Relaxed structures: PuRh3

One point defect at a time was put into PuRh3: Pu-on-Rh antisite; Pu vacancy. The perfect cell has 32 atoms. In each cell the atoms and the lattice relaxed.

A neutral Pu-on-Rh antisite in PuRh3 (Pm-3m), 32-atom cell, spin-polarized, relaxed in PBEsol:
{"group": "P4/mmm", "cell": {"a": 8.002, "c": 7.977}, "sites": [["Pu", "1a", 0, 0, 0], ["Pu", "4j", 0.2602, 0.2602, 0], ["Pu", "4k", 0.2494, 0.2494, 0.5], ["Rh", "1b", 0, 0, 0.5], ["Rh", "1c", 0.5, 0.5, 0], ["Rh", "1d", 0.5, 0.5, 0.5], ["Rh", "2e", 0, 0.5, 0.5], ["Rh", "2f", 0, 0.5, 0], ["Rh", "8s", 0, 0.2539, 0.2504], ["Rh", "8t", 0.249, 0.5, 0.2555]]}

A neutral Pu-on-Rh antisite in PuRh3 (Pm-3m), 32-atom cell, spin-polarized, relaxed in LDA:
{"group": "P4/mmm", "cell": {"a": 7.925, "c": 7.917}, "sites": [["Pu", "1a", 0, 0, 0], ["Pu", "4j", 0.2592, 0.2592, 0], ["Pu", "4k", 0.2496, 0.2496, 0.5], ["Rh", "1b", 0, 0, 0.5], ["Rh", "1c", 0.5, 0.5, 0], ["Rh", "1d", 0.5, 0.5, 0.5], ["Rh", "2e", 0, 0.5, 0.5], ["Rh", "2f", 0, 0.5, 0], ["Rh", "8s", 0, 0.2538, 0.2504], ["Rh", "8t", 0.2491, 0.5, 0.2548]]}

A neutral Pu vacancy in PuRh3 (Pm-3m), 32-atom cell, spin-polarized, relaxed in PBEsol:
{"group": "Pm-3m", "cell": {"a": 7.874}, "sites": [["Pu", "1b", 0.5, 0.5, 0.5], ["Pu", "3c", 0, 0.5, 0.5], ["Pu", "3d", 0, 0, 0.5], ["Rh", "12i", 0, 0.2437, 0.2437], ["Rh", "12j", 0.2488, 0.2488, 0.5]]}

A neutral Pu vacancy in PuRh3 (Pm-3m), 32-atom cell, spin-polarized, relaxed in LDA:
{"group": "Pm-3m", "cell": {"a": 7.808}, "sites": [["Pu", "1b", 0.5, 0.5, 0.5], ["Pu", "3c", 0, 0.5, 0.5], ["Pu", "3d", 0, 0, 0.5], ["Rh", "12i", 0, 0.244, 0.244], ["Rh", "12j", 0.2486, 0.2486, 0.5]]}
